Relaxed structures: MgZn2O3

Biaxial strain was applied to MgZn2O3 in the (0001) plane. Positive strain is tensile. The atoms and the rest of the lattice relaxed, so that the only stress is the imposed one.

MgZn2O3 (P3m1), -1.5% biaxial strain in the (0001) plane, relaxed in PBE (VASP):
{"group": "P3m1", "cell": {"a": 3.246, "c": 15.953}, "sites": [["Mg", "1b", "1/3", "2/3", 0.6666], ["Mg", "1b", "1/3", "2/3", 0.9984], ["O", "1b", "1/3", "2/3", 0.1234], ["O", "1b", "1/3", "2/3", 0.4604], ["O", "1b", "1/3", "2/3", 0.7914], ["O", "1c", "2/3", "1/3", 0.2924], ["O", "1c", "2/3", "1/3", 0.6284], ["O", "1c", "2/3", "1/3", 0.9603], ["Zn", "1b", "1/3", "2/3", 0.3346], ["Zn", "1c", "2/3", "1/3", 0.1667], ["Zn", "1c", "2/3", "1/3", 0.5029], ["Zn", "1c", "2/3", "1/3", 0.835]]}

MgZn2O3 (P3m1), +1.5% biaxial strain in the (0001) plane, relaxed in PBE (VASP):
{"group": "P3m1", "cell": {"a": 3.344, "c": 15.489}, "sites": [["Mg", "1b", "1/3", "2/3", 0.6644], ["Mg", "1b", "1/3", "2/3", 0.9962], ["O", "1b", "1/3", "2/3", 0.1258], ["O", "1b", "1/3", "2/3", 0.4631], ["O", "1b", "1/3", "2/3", 0.794], ["O", "1c", "2/3", "1/3", 0.295], ["O", "1c", "2/3", "1/3", 0.6306], ["O", "1c", "2/3", "1/3", 0.9624], ["Zn", "1b", "1/3", "2/3", 0.3321], ["Zn", "1c", "2/3", "1/3", 0.1643], ["Zn", "1c", "2/3", "1/3", 0.5004], ["Zn", "1c", "2/3", "1/3", 0.8324]]}

MgZn2O3 (P3m1), +3% biaxial strain in the (0001) plane, relaxed in PBE (VASP):
{"group": "P3m1", "cell": {"a": 3.394, "c": 15.212}, "sites": [["Mg", "1b", "1/3", "2/3", 0.6631], ["Mg", "1b", "1/3", "2/3", 0.9946], ["O", "1b", "1/3", "2/3", 0.1271], ["O", "1b", "1/3", "2/3", 0.4648], ["O", "1b", "1/3", "2/3", 0.7956], ["O", "1c", "2/3", "1/3", 0.2965], ["O", "1c", "2/3", "1/3", 0.6319], ["O", "1c", "2/3", "1/3", 0.9635], ["Zn", "1b", "1/3", "2/3", 0.3308], ["Zn", "1c", "2/3", "1/3", 0.1627], ["Zn", "1c", "2/3", "1/3", 0.499], ["Zn", "1c", "2/3", "1/3", 0.8309]]}

MgZn2O3 (P3m1), +3% biaxial strain in the (0001) plane, other dimensions held, relaxed in PBE (VASP):
{"group": "P3m1", "cell": {"a": 3.394, "c": 15.729}, "sites": [["Mg", "1b", "1/3", "2/3", 0.6645], ["Mg", "1b", "1/3", "2/3", 0.9965], ["O", "1b", "1/3", "2/3", 0.1259], ["O", "1b", "1/3", "2/3", 0.4628], ["O", "1b", "1/3", "2/3", 0.7939], ["O", "1c", "2/3", "1/3", 0.2949], ["O", "1c", "2/3", "1/3", 0.63], ["O", "1c", "2/3", "1/3", 0.962], ["Zn", "1b", "1/3", "2/3", 0.3324], ["Zn", "1c", "2/3", "1/3", 0.1647], ["Zn", "1c", "2/3", "1/3", 0.5004], ["Zn", "1c", "2/3", "1/3", 0.8327]]}
